Relaxed structures from a DFT study of Cr on Cd's site in CdS (P63mc)

They can include metastable forms and reference structures, such as a clean host or a free molecule. Learned potentials proposed many of the starting structures, and made any amorphous part.

A periodic cell (Cd23CrS24, charge +4), relaxed in r2SCAN+rVV10:
48
Lattice="8.2872 0 -6.7361 -4.1436 7.1769 -6.7361 4.1436 7.1769 6.7361" pbc="T T T"
Cd 1.979 8.307 -10.097
S 4.139 4.766 -7.602
S 2.075 8.372 -7.604
S 6.213 8.389 -7.603
Cr 8.28 2.394 -6.731
Cd 4.049 2.455 -6.681
Cd 2.081 5.985 -6.709
Cd 6.086 6.041 -6.725
Cd 4.142 9.575 -6.715
Cd 8.288 9.564 -6.705
Cd 6.219 13.038 -6.729
S 8.299 2.379 -4.61
S 4.146 2.415 -4.172
S -2.083 5.975 -4.162
S 2.062 5.998 -4.174
S 6.217 5.984 -4.24
S 0.004 9.577 -4.229
S 4.14 9.582 -4.203
S 8.28 9.555 -4.17
S 6.22 13.17 -4.239
Cd 0.021 4.755 -3.509
Cd 4.146 4.829 -3.392
Cd 8.263 4.894 -3.368
Cd -1.948 8.326 -3.357
Cd 2.087 8.387 -3.364
Cd 6.192 8.382 -3.369
Cd 0.042 11.945 -3.368
Cd 8.256 11.946 -3.391
Cd 4.159 11.955 -3.361
S 4.132 4.789 -0.868
S 8.274 4.783 -0.872
S 2.04 8.347 -0.833
S 6.246 8.345 -0.835
S 0.002 11.965 -0.847
S 4.154 11.993 -0.831
S 1.724 1.39 -0.701
S -0.004 4.393 -0.711
S 10.684 8.566 -0.683
Cd 4.147 9.562 -0.072
Cd 4.259 2.475 0.024
Cd 6.211 5.971 0.023
Cd 2.188 6.026 0.072
Cd 2.064 13.023 0.068
S 4.136 9.552 2.502
S 2.089 5.955 2.576
S 6.233 5.976 2.564
Cd 2.069 8.379 3.247
Cd 6.2 8.368 3.221

A periodic cell (Cd23CrS24, charge +4, atomic moments summing to 3.2 μB), relaxed in r2SCAN+rVV10:
48
Lattice="8.2872 0 -6.7361 -4.1436 7.1769 -6.7361 4.1436 7.1769 6.7361" pbc="T T T"
S 4.114 4.789 -7.58
S 6.214 8.339 -7.607
S 2.054 8.392 -7.616
Cd 6.184 5.948 -6.752
Cd 4.146 9.563 -6.751
Cd 4.139 2.44 -6.686
Cr 8.282 2.391 -6.74
Cd 2.052 6.01 -6.734
Cd 8.284 9.533 -6.723
Cd 6.249 13.135 -6.744
S 8.295 2.39 -4.5
S 4.134 2.395 -4.161
S -2.072 5.971 -4.162
S 2.046 5.984 -4.192
S 6.208 5.971 -4.228
S 8.305 9.545 -4.181
S 0.006 9.583 -4.227
S 4.148 9.57 -4.205
S 6.225 13.15 -4.225
Cd 6.207 1.175 -3.419
Cd 0.001 4.741 -3.384
Cd 4.123 4.803 -3.379
Cd 8.282 4.813 -3.41
Cd -2.033 8.371 -3.403
Cd 2.063 8.38 -3.377
Cd 6.213 8.358 -3.376
Cd 8.273 11.934 -3.376
Cd 0.023 11.959 -3.371
Cd 4.154 11.963 -3.374
S 8.312 4.79 -0.872
S 4.159 4.799 -0.845
S 2.053 8.319 -0.836
S 6.257 8.38 -0.833
S 0.007 11.933 -0.841
S 4.1 12.008 -0.835
S 1.825 1.331 -0.733
S 0.013 4.506 -0.739
S 10.588 8.515 -0.731
Cd 4.138 9.572 -0.071
Cd 4.148 2.425 -0.015
Cd 6.241 5.982 0.007
Cd 2.117 5.951 0.051
Cd 2.021 13.145 0.055
S 4.146 9.574 2.473
S 2.086 5.995 2.579
S 6.226 6.005 2.553
Cd 2.114 8.402 3.364
Cd 6.175 8.397 3.355

A periodic cell (Cd23CrS24, charge +2, atomic moments summing to 1.8 μB), relaxed in r2SCAN+rVV10:
48
Lattice="8.2872 0 -6.7361 -4.1436 7.1769 -6.7361 4.1436 7.1769 6.7361" pbc="T T T"
S 4.117 4.775 -7.581
S 2.049 8.39 -7.608
S 6.203 8.353 -7.609
Cd 6.161 5.966 -6.75
Cd 6.238 13.121 -6.751
Cd 4.131 2.426 -6.688
Cr 8.279 2.39 -6.739
Cd 2.05 5.993 -6.728
Cd 8.284 9.538 -6.726
Cd 4.138 9.57 -6.727
S 8.295 2.389 -4.505
S 4.135 2.398 -4.16
S -2.062 5.971 -4.158
S 2.053 5.984 -4.185
S 6.215 5.982 -4.235
S 0.008 9.577 -4.228
S 4.15 9.577 -4.2
S 8.305 9.554 -4.183
S 6.226 13.164 -4.233
Cd 6.198 1.174 -3.4
Cd 0.018 4.744 -3.398
Cd 4.142 4.814 -3.385
Cd 8.277 4.823 -3.403
Cd -2.023 8.367 -3.399
Cd 2.082 8.379 -3.372
Cd 6.221 8.375 -3.375
Cd 8.274 11.949 -3.381
Cd 0.035 11.955 -3.372
Cd 4.155 11.97 -3.372
S 8.297 4.789 -0.875
S 4.145 4.796 -0.85
S 2.052 8.32 -0.834
S 6.26 8.367 -0.837
S 0.002 11.941 -0.838
S 4.112 11.997 -0.834
S 1.815 1.333 -0.726
S 0.005 4.493 -0.738
S 10.592 8.518 -0.735
Cd 4.144 9.564 -0.075
Cd 4.151 2.436 -0.007
Cd 6.223 5.981 0.011
Cd 2.112 5.96 0.05
Cd 2.033 13.12 0.051
S 4.146 9.567 2.483
S 2.088 5.984 2.575
S 6.228 6.002 2.553
Cd 2.105 8.397 3.337
Cd 6.181 8.388 3.342

A periodic cell (Cd23CrS24, atomic moments summing to 3.3 μB), relaxed in r2SCAN+rVV10:
48
Lattice="8.2872 0 -6.7361 -4.1436 7.1769 -6.7361 4.1436 7.1769 6.7361" pbc="T T T"
Cd 4.146 4.799 -10.113
S 4.105 4.778 -7.57
S 2.05 8.387 -7.605
S 6.184 8.373 -7.578
Cd 4.199 2.379 -6.746
Cr 8.285 2.386 -6.736
Cd 2.041 5.992 -6.736
Cd 6.164 5.986 -6.733
Cd 4.118 9.594 -6.74
S 8.375 2.446 -4.338
S 4.154 2.377 -4.196
S -2.052 5.978 -4.183
S 2.048 5.973 -4.186
S 6.21 5.983 -4.193
S 0.024 9.566 -4.213
S 4.156 9.585 -4.201
S 8.294 9.582 -4.212
S 6.242 13.202 -4.236
Cd 6.296 1.251 -3.422
Cd 4.138 4.779 -3.38
Cd 8.298 4.794 -3.369
Cd -2.055 8.384 -3.381
Cd 2.092 8.373 -3.366
Cd 6.229 8.379 -3.372
Cd 4.172 11.994 -3.397
Cd 2.073 1.194 -3.314
Cd -0.006 4.761 -3.302
S 10.501 8.472 -0.868
S 4.137 11.944 -0.854
S 1.922 1.184 -0.754
S 4.102 4.752 -0.836
S 8.296 4.82 -0.831
S 2.065 8.322 -0.824
S 6.253 8.359 -0.835
S -0.008 11.94 -0.846
S -0.095 4.643 -0.745
Cd 4.076 2.346 -0.017
Cd 2.003 5.913 -0.002
Cd 6.179 5.961 -0.011
Cd 10.39 6.044 -0.045
Cd -0.01 9.544 -0.016
Cd 4.159 9.542 -0.026
Cd 2.068 13.113 0.011
S 2.083 5.99 2.535
S 6.224 5.996 2.531
S 4.178 9.578 2.515
Cd 2.096 8.394 3.324
Cd 4.159 4.783 3.351

A periodic cell (Cd23CrS24, charge -2), relaxed in r2SCAN+rVV10:
48
Lattice="8.2872 0 -6.7361 -4.1436 7.1769 -6.7361 4.1436 7.1769 6.7361" pbc="T T T"
Cd 6.149 8.438 -10.166
Cd 4.154 4.796 -10.096
S 4.128 4.769 -7.553
S 2.044 8.382 -7.608
S 6.185 8.357 -7.619
Cd 6.254 5.945 -6.777
Cd 4.21 2.362 -6.726
Cd -2.085 6.016 -6.731
Cd 2.051 5.984 -6.745
Cd 8.257 9.543 -6.736
Cd 4.128 9.58 -6.737
S 8.275 2.389 -4.528
S 4.135 2.392 -4.176
S -2.05 5.997 -4.178
S 2.057 5.981 -4.194
S 6.226 5.982 -4.223
S 0.002 9.578 -4.221
S 4.154 9.574 -4.193
S 8.325 9.569 -4.185
S 6.237 13.172 -4.221
Cd 6.278 1.239 -3.423
Cd 8.286 4.699 -3.416
Cd 4.153 4.803 -3.367
Cd 2.068 8.379 -3.366
Cd 6.239 8.37 -3.372
Cd 0.005 11.965 -3.362
Cd 4.165 11.983 -3.376
Cd 2.062 1.202 -3.316
Cd 0 4.769 -3.315
S 8.305 4.801 -0.864
S 1.864 1.286 -0.763
S -0.007 4.53 -0.767
S 4.096 4.777 -0.821
S 2.042 8.313 -0.828
S 6.262 8.352 -0.83
S -0.001 11.948 -0.82
S 4.116 11.956 -0.838
S 10.592 8.524 -0.736
Cr 0.03 2.394 -0.06
Cd 4.081 2.36 -0.034
Cd 1.989 5.925 0.044
Cd 6.2 5.943 -0.009
Cd 10.371 6.059 -0.043
Cd 4.143 9.535 -0.048
S 6.222 5.995 2.541
S 4.168 9.58 2.491
S 2.068 6.012 2.59
Cd 2.123 8.408 3.447

A periodic cell (Cd23CrS24, charge -2, atomic moments summing to 3.3 μB), relaxed in r2SCAN+rVV10:
48
Lattice="8.2872 0 -6.7361 -4.1436 7.1769 -6.7361 4.1436 7.1769 6.7361" pbc="T T T"
Cd 4.164 4.802 -10.116
Cd 6.184 8.416 -10.116
S 4.143 4.763 -7.575
S 2.054 8.362 -7.576
S 6.209 8.352 -7.573
Cd 6.264 5.93 -6.782
Cd -2.09 6.04 -6.756
Cd 2.067 5.962 -6.755
Cd 4.132 9.551 -6.736
Cd 8.273 9.572 -6.745
S 8.287 2.379 -4.327
S 4.154 2.397 -4.205
S -2.054 6.007 -4.209
S 2.092 5.988 -4.213
S 6.249 5.979 -4.23
S 0.001 9.584 -4.211
S 4.158 9.572 -4.196
S 8.308 9.579 -4.203
S 6.226 13.167 -4.21
Cd 6.257 1.221 -3.385
Cd 8.305 4.725 -3.392
Cd 0.015 4.802 -3.352
Cd 4.176 4.795 -3.38
Cd 2.069 8.383 -3.377
Cd 6.24 8.366 -3.375
Cd 4.159 11.972 -3.364
Cd 2.08 1.22 -3.323
Cd 10.376 8.381 -3.313
S 1.972 1.266 -0.797
S 0.006 4.648 -0.83
S 4.121 4.778 -0.838
S 8.278 4.77 -0.845
S 2.047 8.348 -0.839
S 6.199 8.357 -0.838
S 10.437 8.427 -0.788
S -0.014 11.972 -0.832
S 4.118 11.956 -0.828
Cr -0.003 2.381 -0.006
Cd 4.1 2.369 -0.026
Cd 2.011 5.939 -0.009
Cd 6.202 5.958 0
Cd 10.335 6.023 -0.024
Cd 8.302 9.527 -0.014
Cd 4.119 9.552 0
S 2.072 5.995 2.537
S 6.23 6.003 2.542
S 4.151 9.579 2.533
Cd 4.152 4.801 3.362

A periodic cell (Cd23CrS24, charge -1, atomic moments summing to 3.8 μB), relaxed in r2SCAN+rVV10:
48
Lattice="8.2872 0 -6.7361 -4.1436 7.1769 -6.7361 4.1436 7.1769 6.7361" pbc="T T T"
Cd 4.154 4.802 -10.118
Cd 6.189 8.403 -10.113
S 4.136 4.767 -7.577
S 2.059 8.366 -7.567
S 6.211 8.35 -7.567
Cd 6.25 5.929 -6.771
Cd -2.089 6.034 -6.758
Cd 8.276 9.569 -6.75
Cr 8.283 2.384 -6.729
Cd 2.061 5.966 -6.747
Cd 4.138 9.561 -6.744
S 8.295 2.383 -4.304
S 4.153 2.388 -4.208
S -2.06 5.998 -4.21
S 2.085 5.986 -4.207
S 6.238 5.975 -4.219
S 0.003 9.573 -4.204
S 4.157 9.576 -4.2
S 8.307 9.578 -4.207
S 6.224 13.175 -4.214
Cd 6.263 1.225 -3.378
Cd 8.305 4.735 -3.39
Cd 4.163 4.783 -3.381
Cd 2.08 8.38 -3.369
Cd 6.239 8.368 -3.386
Cd 4.16 11.98 -3.378
Cd 2.085 1.21 -3.321
Cd 0.006 4.797 -3.342
Cd 10.38 8.384 -3.326
S 1.976 1.257 -0.799
S -0.001 4.664 -0.823
S 4.122 4.772 -0.837
S 8.279 4.779 -0.84
S 2.06 8.357 -0.833
S 6.203 8.36 -0.844
S 10.433 8.428 -0.801
S -0.013 11.97 -0.836
S 4.121 11.959 -0.837
Cd 4.098 2.36 -0.018
Cd 2.014 5.941 -0.013
Cd 6.194 5.961 -0.009
Cd 10.343 6.032 -0.033
Cd 8.307 9.53 -0.019
Cd 4.134 9.559 0
S 2.071 5.995 2.533
S 6.221 5.996 2.535
S 4.157 9.579 2.532
Cd 4.146 4.792 3.358

A periodic cell (Cd23CrS24, charge +1, atomic moments summing to 2.6 μB), relaxed in r2SCAN+rVV10:
48
Lattice="8.2872 0 -6.7361 -4.1436 7.1769 -6.7361 4.1436 7.1769 6.7361" pbc="T T T"
S 4.119 4.778 -7.571
S 2.045 8.384 -7.613
S 6.175 8.392 -7.633
Cd 6.256 13.152 -6.767
Cd 4.198 2.404 -6.709
Cd 2.048 5.985 -6.73
Cd 6.149 6.02 -6.74
Cd 8.274 9.521 -6.732
Cd 4.117 9.591 -6.733
S 8.287 2.447 -4.474
S 4.141 2.398 -4.171
S -2.057 5.971 -4.17
S 2.037 5.983 -4.183
S 6.193 6.009 -4.21
S -0.002 9.564 -4.241
S 4.146 9.58 -4.202
S 8.319 9.552 -4.183
S 6.239 13.175 -4.234
Cd 6.236 1.208 -3.417
Cd 4.13 4.812 -3.377
Cd 8.269 4.817 -3.412
Cd -2.083 8.39 -3.441
Cd 2.071 8.38 -3.373
Cd 6.224 8.396 -3.356
Cd 0.024 11.944 -3.379
Cd 4.166 11.98 -3.386
Cd 8.286 11.953 -3.376
Cd 0.003 4.761 -3.309
S 8.301 4.807 -0.874
S 1.883 1.181 -0.765
S 4.112 4.77 -0.837
S 2.066 8.326 -0.829
S 6.277 8.367 -0.819
S 0.005 11.914 -0.842
S 4.14 11.948 -0.847
S -0.069 4.633 -0.697
S 10.585 8.479 -0.746
Cr 0.043 2.413 -0.044
Cd 4.09 2.373 -0.037
Cd 2.06 5.953 0.044
Cd 6.203 5.963 -0.015
Cd 4.162 9.543 -0.035
Cd 2.065 13.082 0.028
S 6.224 5.98 2.529
S 4.173 9.584 2.52
S 2.088 5.998 2.577
Cd 2.129 8.4 3.377
Cd 6.209 8.358 3.368

A periodic cell (Cd23CrS24, charge +3, atomic moments summing to 1.1 μB), relaxed in r2SCAN+rVV10:
48
Lattice="8.2872 0 -6.7361 -4.1436 7.1769 -6.7361 4.1436 7.1769 6.7361" pbc="T T T"
S 4.12 4.778 -7.59
S 2.064 8.387 -7.624
S 6.208 8.351 -7.618
Cd 6.18 5.961 -6.764
Cd 6.238 13.122 -6.76
Cd 4.133 2.431 -6.68
Cd 2.067 6.004 -6.727
Cd 8.285 9.531 -6.715
Cd 4.142 9.571 -6.727
S 8.303 2.389 -4.511
S 6.221 5.982 -4.251
S 4.14 2.394 -4.157
S -2.053 5.971 -4.157
S 2.056 5.987 -4.19
S 8.313 9.541 -4.176
S 0.014 9.57 -4.246
S 4.156 9.571 -4.2
S 6.231 13.151 -4.241
Cd 6.212 1.17 -3.418
Cd 0.024 4.733 -3.398
Cd 4.146 4.81 -3.382
Cd 8.276 4.814 -3.405
Cd -2.02 8.375 -3.405
Cd 2.074 8.379 -3.371
Cd 6.214 8.363 -3.364
Cd 0.031 11.94 -3.368
Cd 8.278 11.94 -3.386
Cd 4.16 11.964 -3.367
S 4.151 4.795 -0.854
S 8.303 4.783 -0.881
S 2.05 8.32 -0.835
S 6.262 8.368 -0.831
S 0.012 11.929 -0.834
S 4.118 12.002 -0.83
S 1.815 1.317 -0.735
S 0.012 4.498 -0.745
S 10.596 8.523 -0.727
Cd 4.146 9.562 -0.075
Cr 0.002 2.392 -0.01
Cd 4.156 2.425 -0.032
Cd 6.229 5.974 0.016
Cd 2.125 5.962 0.057
Cd 2.038 13.127 0.054
S 4.148 9.563 2.479
S 2.091 5.98 2.581
S 6.231 5.989 2.559
Cd 6.186 8.378 3.333
Cd 2.114 8.384 3.356

A periodic cell (Cd23CrS24, charge +3, atomic moments summing to 2.5 μB), relaxed in r2SCAN+rVV10:
48
Lattice="8.2872 0 -6.7361 -4.1436 7.1769 -6.7361 4.1436 7.1769 6.7361" pbc="T T T"
S 4.114 4.781 -7.587
S 6.208 8.344 -7.61
S 2.052 8.386 -7.614
Cd 6.173 5.95 -6.752
Cd 4.136 2.431 -6.684
Cr 8.279 2.389 -6.735
Cd 2.05 5.999 -6.729
Cd 8.283 9.534 -6.722
Cd 4.137 9.565 -6.737
Cd 6.238 13.125 -6.75
S 8.296 2.389 -4.497
S 4.137 2.401 -4.163
S -2.066 5.97 -4.16
S 2.052 5.989 -4.191
S 6.215 5.985 -4.237
S 8.309 9.548 -4.181
S 0.007 9.577 -4.231
S 4.15 9.576 -4.205
S 6.223 13.156 -4.234
Cd 6.202 1.176 -3.409
Cd 0.015 4.744 -3.39
Cd 4.133 4.813 -3.379
Cd 8.275 4.821 -3.405
Cd -2.029 8.37 -3.4
Cd 2.071 8.381 -3.37
Cd 6.21 8.371 -3.369
Cd 8.268 11.942 -3.379
Cd 0.025 11.953 -3.372
Cd 4.149 11.966 -3.367
S 8.303 4.783 -0.877
S 4.157 4.798 -0.849
S 2.053 8.325 -0.834
S 6.26 8.374 -0.836
S 0.005 11.933 -0.84
S 4.105 12.001 -0.832
S 1.817 1.332 -0.728
S 0.01 4.498 -0.738
S 10.59 8.516 -0.734
Cd 4.145 9.566 -0.073
Cd 4.15 2.431 -0.016
Cd 2.12 5.958 0.047
Cd 6.233 5.982 0.013
Cd 2.027 13.134 0.052
S 4.149 9.575 2.479
S 2.086 5.991 2.575
S 6.226 6.003 2.555
Cd 6.18 8.393 3.343
Cd 2.116 8.396 3.352

A periodic cell (Cd47CrS48, charge +2, atomic moments summing to 1.8 μB), relaxed in r2SCAN+rVV10:
96
Lattice="0 0 13.4722 12.4308 7.1769 0 0 14.3539 0" pbc="T T T"
Cr -0.001 2.387 0.008
Cd 4.149 2.438 0.016
Cd 2.112 5.962 0.033
Cd 6.223 5.986 0.012
Cd 8.275 9.613 0.033
Cd 2.027 13.117 0.036
Cd 10.302 13.139 0.016
Cd 6.197 13.157 0.013
Cd 12.422 16.73 0.012
Cd 10.389 20.297 0.016
S 0.002 2.392 2.238
S 4.141 2.408 2.53
S 2.082 5.968 2.543
S 6.222 5.984 2.541
S 0.001 9.563 2.541
S 4.144 9.569 2.529
S 8.294 9.584 2.543
S 10.347 13.146 2.53
S 2.057 13.155 2.546
S 6.21 13.16 2.542
S 8.289 16.745 2.522
S 10.375 20.329 2.53
Cd 10.326 8.347 3.342
Cd 12.426 12.006 3.342
Cd 2.116 15.533 3.345
Cd 4.168 4.794 3.403
Cd 2.076 8.383 3.384
Cd 6.206 8.372 3.384
Cd 4.15 11.952 3.386
Cd 8.268 11.977 3.405
Cd 6.226 15.551 3.378
Cd 10.355 15.556 3.378
Cd 8.285 19.13 3.377
Cd 12.427 19.114 3.405
S 2.057 1.206 5.86
S 4.141 4.781 5.931
S 2.075 8.362 5.914
S 6.22 8.38 5.915
S 10.375 8.381 5.858
S 12.43 11.942 5.857
S 4.132 11.962 5.916
S 8.29 11.961 5.932
S 10.356 15.536 5.909
S 6.205 15.557 5.909
S 8.298 19.141 5.909
S 12.427 19.14 5.932
Cd 0 2.392 6.705
Cd 4.135 2.387 6.741
Cd 2.062 5.973 6.734
Cd 6.223 5.984 6.729
Cd 10.358 5.992 6.74
Cd 4.142 9.568 6.746
Cd 8.297 9.564 6.734
Cd 2.069 13.168 6.735
Cd 6.207 13.162 6.73
Cd 10.369 13.15 6.74
Cd 8.287 16.744 6.731
Cd 12.429 16.735 6.729
S 0.002 2.39 9.245
S 4.122 2.379 9.297
S 2.051 5.968 9.292
S 6.222 5.984 9.268
S 10.36 6.006 9.296
S 0.001 9.561 9.267
S 4.143 9.568 9.289
S 8.308 9.554 9.291
S 10.384 13.141 9.297
S 2.073 13.181 9.292
S 6.21 13.158 9.268
S 8.288 16.743 9.275
Cd 2.048 1.205 10.082
Cd 0.006 4.755 10.083
Cd 4.155 4.792 10.063
Cd 2.071 8.373 10.098
Cd 6.214 8.37 10.097
Cd 10.381 8.388 10.08
Cd 0.001 11.947 10.06
Cd 4.146 11.96 10.097
Cd 8.276 11.965 10.06
Cd 6.22 15.546 10.09
Cd 10.359 15.551 10.087
Cd 8.284 19.133 10.087
S 4.144 4.789 12.61
S 8.31 4.811 12.636
S 2.052 8.329 12.645
S 6.254 8.384 12.644
S 4.106 11.989 12.644
S 8.271 11.959 12.607
S 10.365 15.505 12.636
S 6.169 15.551 12.638
S 12.427 19.126 12.607
S 1.822 1.326 12.748
S 10.603 8.515 12.744
S 12.423 11.674 12.749
Cd 4.138 9.565 13.467
Cd 8.28 16.742 13.459

A periodic cell (Cd47CrS48, atomic moments summing to 3.3 μB), relaxed in r2SCAN+rVV10:
96
Lattice="0 0 13.4722 12.4308 7.1769 0 0 14.3539 0" pbc="T T T"
Cd 4.054 2.358 -0.001
Cd 1.997 5.919 0
Cr 12.405 9.544 0.05
Cd 2.058 13.106 0.008
Cd 6.184 13.157 0.001
Cd 10.312 13.173 0.011
Cd 12.416 16.725 0.003
S 0.118 2.462 2.442
S 2.09 6.003 2.537
S 6.214 5.981 2.53
S 10.385 6.021 2.497
S 0.009 9.578 2.542
S 4.167 9.571 2.534
S 8.334 9.571 2.501
S 2.081 13.154 2.545
S 6.221 13.167 2.542
S 10.359 13.174 2.549
S 4.17 16.754 2.536
S 8.303 16.773 2.533
Cd 8.313 4.822 3.342
Cd 6.253 8.377 3.346
Cd 10.464 8.431 3.287
Cd 0.015 4.817 3.364
Cd 4.146 4.787 3.377
Cd 2.087 8.389 3.372
Cd 4.152 11.96 3.373
Cd 8.291 11.96 3.362
Cd 2.106 15.551 3.362
Cd 6.238 15.564 3.371
Cd 10.363 15.564 3.374
Cd 12.428 19.151 3.358
S 10.395 8.394 5.837
S 4.134 4.782 5.922
S 8.297 4.799 5.884
S 2.075 8.367 5.914
S 6.227 8.377 5.888
S 0.004 11.964 5.897
S 4.14 11.959 5.912
S 8.288 11.971 5.902
S 12.428 11.967 5.895
S 2.075 15.55 5.893
S 6.213 15.563 5.913
S 10.358 15.553 5.913
Cd 0.019 2.404 6.731
Cd 6.218 5.982 6.724
Cd 10.368 6.007 6.701
Cd 0.003 9.572 6.732
Cd 4.152 9.563 6.738
Cd 8.312 9.567 6.697
Cd 2.07 13.166 6.735
Cd 6.213 13.164 6.732
Cd 10.364 13.158 6.743
Cd 8.289 16.763 6.732
Cd 4.133 2.389 6.76
Cd 2.059 5.975 6.76
S 8.286 9.569 9.238
S 10.361 20.331 9.24
S 0.011 2.394 9.257
S 2.031 5.958 9.304
S 6.202 5.971 9.265
S 0.002 9.569 9.269
S 4.142 9.555 9.279
S 2.074 13.167 9.275
S 6.211 13.159 9.27
S 10.372 13.153 9.282
S 4.104 16.72 9.305
S 8.281 16.753 9.274
Cd 10.361 8.372 10.044
Cd 4.13 4.776 10.104
Cd 8.287 4.796 10.098
Cd 2.065 8.363 10.111
Cd 6.226 8.367 10.099
Cd 0.003 11.964 10.086
Cd 4.141 11.954 10.097
Cd 8.287 11.962 10.088
Cd 6.21 15.552 10.108
Cd 10.357 15.553 10.097
Cd 2.031 1.181 10.187
Cd 12.403 11.928 10.188
S 4.103 4.763 12.644
S 8.3 4.824 12.637
S 6.253 8.364 12.638
S 10.481 8.442 12.574
S 4.128 11.928 12.637
S 8.255 11.968 12.627
S 10.329 15.554 12.637
S 12.417 19.108 12.624
S 1.923 1.165 12.736
S 2.054 8.33 12.652
S 12.334 11.836 12.742
S 6.172 15.562 12.651
Cd 10.39 6.045 13.423
Cd 8.356 9.563 13.427
Cd 6.184 5.962 13.461
Cd 4.149 9.525 13.464
Cd 8.259 16.776 13.463

A periodic cell (Cd47CrS48, charge -1, atomic moments summing to 3.8 μB), relaxed in r2SCAN+rVV10:
96
Lattice="0 0 13.4722 12.4308 7.1769 0 0 14.3539 0" pbc="T T T"
Cr 12.42 9.555 0.021
S 0.027 2.408 2.45
S 2.07 5.984 2.529
S 6.216 5.981 2.535
S 10.354 5.992 2.526
S -0.001 9.58 2.535
S 4.144 9.574 2.537
S 8.291 9.561 2.53
S 2.077 13.164 2.533
S 6.223 13.154 2.535
S 10.368 13.155 2.525
S 4.148 16.742 2.533
S 8.293 16.745 2.534
Cd 10.411 8.406 3.339
Cd 8.301 11.954 3.35
Cd 10.365 15.537 3.35
Cd 2.045 1.22 3.356
Cd 0.006 4.748 3.352
Cd 4.14 4.781 3.353
Cd 8.298 4.79 3.354
Cd 2.068 8.372 3.354
Cd 6.221 8.378 3.358
Cd 4.138 11.971 3.357
Cd 6.216 15.551 3.356
Cd 12.427 19.157 3.351
S 2.076 1.2 5.9
S 0.003 4.788 5.898
S 4.147 4.787 5.897
S 8.294 4.788 5.898
S 2.071 8.378 5.897
S 6.217 8.379 5.901
S 10.365 8.379 5.886
S 0 11.966 5.896
S 4.14 11.967 5.9
S 8.287 11.963 5.894
S 10.361 15.549 5.893
S 6.218 15.552 5.898
Cd 0.003 2.395 6.74
Cd 4.144 2.394 6.738
Cd 2.071 5.982 6.733
Cd 6.219 5.984 6.729
Cd 10.364 5.994 6.734
Cd 4.143 9.574 6.732
Cd 8.297 9.57 6.733
Cd 2.068 13.167 6.737
Cd 6.217 13.158 6.729
Cd 10.363 13.155 6.73
Cd 8.292 16.748 6.728
Cd 12.429 16.751 6.73
S 0.007 2.399 9.262
S 2.065 5.985 9.271
S 6.213 5.982 9.268
S 10.359 5.989 9.269
S 0 9.58 9.269
S 4.144 9.576 9.271
S 8.29 9.567 9.267
S 2.073 13.172 9.272
S 6.22 13.156 9.268
S 10.365 13.157 9.267
S 4.144 16.744 9.276
S 8.292 16.75 9.267
Cd 4.138 4.786 10.112
Cd 8.291 4.791 10.106
Cd 2.07 8.376 10.109
Cd 6.219 8.377 10.107
Cd 10.375 8.386 10.134
Cd 0.001 11.975 10.11
Cd 4.139 11.97 10.109
Cd 8.293 11.957 10.108
Cd 10.363 15.548 10.106
Cd 6.218 15.55 10.108
Cd 2.067 1.209 10.158
Cd 0 4.781 10.154
S 4.131 4.778 12.646
S 8.286 4.783 12.644
S 2.058 8.359 12.645
S 6.206 8.373 12.645
S 10.434 8.424 12.645
S 4.128 11.962 12.645
S 8.275 11.951 12.643
S 6.202 15.548 12.644
S 10.352 15.538 12.641
S 12.417 19.139 12.645
S 1.974 1.225 12.679
S 12.403 11.853 12.679
Cd 10.352 6.039 13.446
Cd 10.382 13.121 13.449
Cd 4.086 2.361 13.455
Cd 2.01 5.939 13.453
Cd 6.2 5.973 13.464
Cd 8.323 9.536 13.451
Cd 4.127 9.567 13.466
Cd 2.054 13.197 13.457
Cd 6.211 13.15 13.465
Cd 8.282 16.74 13.464
Cd 12.421 16.75 13.464
